Hexagonal Co2Cu2GaSb from first principles

This crystal was derived from Co2Au2InSb (P-6m2; itself made from Ni2Ge by substitution) by replacing In by Ga, then replacing Au by Cu.

How was it computed?
The geometry is from PBEsol (VASP, 500 eV cutoff) under symmetry constraints. Values from the machine-learned potential MACE-MPA-0 follow a separate relaxation.

Computing times, on virtual CPUs of a shared Intel Xeon server
Method | k-points | One run
PBEsol (VASP) | 10×10×6 | not given
r2SCAN (VASP) | 10×10×6 | not given
MACE-MPA-0 | n/a | under 1 s on 1 CPU
PBEsol+DMFT (w2dynamics) | 14×14×10 | 11 min on 8 CPUs
One run is the wall time to compute the 6-atom cell from scratch, at fixed geometry with those k-points, plus any analysis of its bands, orbitals and charges, which differs between methods. DMFT's k-points and times are for primitive cells, which can have fewer atoms, and one run covers its bands and all the iterations of its loop.

The properties listed below are for a state with no moment on Co. The density of states is a broadened average over interpolated bands, and can be 20% or more from the value at the Fermi level itself.

Where are the atoms?
The crystal is hexagonal (P-6m2). Its primitive cell in extended XYZ format, in Å:
6
Lattice="4.1883 0 0 -2.0941 3.6271 0 0 0 5.0935" pbc="T T T"
Co 2.094 1.209 0
Co 0 2.418 2.547
Ga 0 2.418 0
Sb 2.094 1.209 2.547
Cu 0 0 3.872
Cu 0 0 1.221

What does the calculation predict?
Property | PBEsol | MACE-MPA-0
Formation energy (eV/atom) | −0.005 | 0.026
Volume per atom (Å³) | 12.90 | 13.39
Density of states at E_F (states/eV per atom) | 0.75 | n/a

It has no band gap in PBEsol, and the states at the Fermi level are mainly Co d. Dynamical mean-field theory (PBEsol+DMFT in w2dynamics; U = 7.3 eV and J = 0.88 eV on Co d; a static U of 2 eV on Sb p) describes the paramagnet at 600 K. Such results depend on U and J, and some true Mott insulators stay metals. The paramagnet is a Fermi liquid. It has a mass enhancement of 1.4 and no large unscreened d moment.

What is known of its stability?
At 0 K, MACE-MPA-0 finds it unstable, with imaginary vibration at the zone centre (down to 83i cm⁻¹).